Relaxed structures: Ge2SeTe

Films of Ge2SeTe with (010) faces were cut to different thicknesses. Each has the bulk's composition, and bare surfaces. Indices refer to the conventional cell of the ordered crystal (Cm). On the hexagonal axes of the simpler crystal in which Se and Te aren't told apart, (010) is of the type {11-20}. The in-plane lattice was held at the bulk's, and all atoms relaxed.

The (010) surface of Ge2SeTe (Cm), 4.0 Å film, relaxed in HSE06 (VASP):
8
Lattice="6.9904 0.0153 0 -2.3575 7.1414 0 0 0 15.0247" pbc="T T F"
Te 1.053 1.739 6.53
Ge 5.839 3.383 6.685
Se 3.371 5.393 6.779
Ge 1.321 6.927 6.757
Se 4.55 1.822 8.246
Ge 2.5 3.356 8.268
Ge 4.661 6.954 8.34
Te -0.126 5.309 8.494

The (010) surface of Ge2SeTe (Cm), 4.0 Å film, relaxed in PBEsol (GPAW):
8
Lattice="6.9685 0.0005 0 -2.3658 6.7723 0 0 0 15.0247" pbc="T T F"
Te 1.104 1.606 6.396
Se 3.402 5.028 6.612
Ge 5.76 3.242 6.794
Ge 1.243 6.63 6.828
Ge 2.426 3.244 8.196
Ge 4.577 6.628 8.231
Se 4.585 1.642 8.413
Te -0.079 4.992 8.628

The (010) surface of Ge2SeTe (Cm), 6.1 Å film, relaxed in HSE06 (VASP):
12
Lattice="6.9904 0.0153 0 -2.3575 7.1414 0 0 0 17.0493" pbc="T T F"
Te 1.243 1.459 6.463
Ge 3.417 0.156 6.688
Ge 5.478 3.645 6.681
Se 3.57 4.955 6.657
Se 4.743 1.762 8.525
Ge 2.466 3.478 8.525
Te 0.105 5.297 8.525
Ge -2.252 7.06 8.525
Ge 3.417 0.156 10.361
Ge 5.478 3.645 10.369
Se 3.57 4.955 10.393
Te 1.243 1.459 10.587

The (010) surface of Ge2SeTe (Cm), 8.1 Å film, relaxed in HSE06 (VASP):
16
Lattice="6.9904 0.0153 0 -2.3575 7.1414 0 0 0 19.074" pbc="T T F"
Te 1.269 1.595 6.398
Se 3.575 5.093 6.622
Ge 3.48 0.033 6.664
Ge 5.554 3.573 6.658
Ge 6.874 0.036 8.186
Ge 2.326 3.538 8.218
Se 4.752 1.578 8.281
Te 0.053 5.154 8.406
Te 1.232 1.583 10.668
Se 3.573 5.149 10.793
Ge 5.696 3.607 10.888
Ge 1.147 7.109 10.856
Ge 2.301 3.604 12.41
Ge 4.375 7.144 12.416
Se 4.753 1.522 12.452
Te 0.091 5.166 12.676

The (010) surface of Ge2SeTe (Cm), 10.1 Å film, relaxed in HSE06 (VASP):
20
Lattice="6.9904 0.0153 0 -2.3575 7.1414 0 0 0 21.0986" pbc="T T F"
Te 1.26 1.518 6.433
Se 3.568 4.968 6.627
Ge 3.466 0.128 6.691
Ge 5.513 3.589 6.671
Ge 6.965 0.079 8.358
Se 4.783 1.756 8.43
Ge 2.411 3.579 8.391
Te 0.1 5.295 8.446
Te 1.217 1.435 10.549
Ge 5.467 3.468 10.549
Se 3.544 4.877 10.549
Ge 0.992 7.039 10.549
Ge 6.965 0.079 12.741
Se 4.783 1.756 12.668
Ge 2.411 3.579 12.708
Te 0.1 5.295 12.653
Ge 3.466 0.128 14.408
Ge 5.513 3.589 14.428
Se 3.568 4.968 14.472
Te 1.26 1.518 14.665
